Relaxed structures: SrPbZrHfO6

In SrPbZrHfO6, every Sr atom was replaced by Mg, Ca or Ba. Each began in the structure of SrPbZrHfO6, and the atoms and the lattice relaxed within its symmetry.

CaPbZrHfO6 (I-4), held on the lattice of SrPbZrHfO6, relaxed in PBEsol (Quantum ESPRESSO):
{"group": "I-4", "cell": {"a": 5.742, "c": 8.319}, "sites": [["Ca", "2c", 0, 0.5, 0.25], ["Hf", "2a", 0, 0, 0], ["O", "4e", 0, 0, 0.2493], ["O", "8g", 0.1844, 0.6862, 0.0154], ["Pb", "2d", 0, 0.5, 0.75], ["Zr", "2b", 0, 0, 0.5]]}
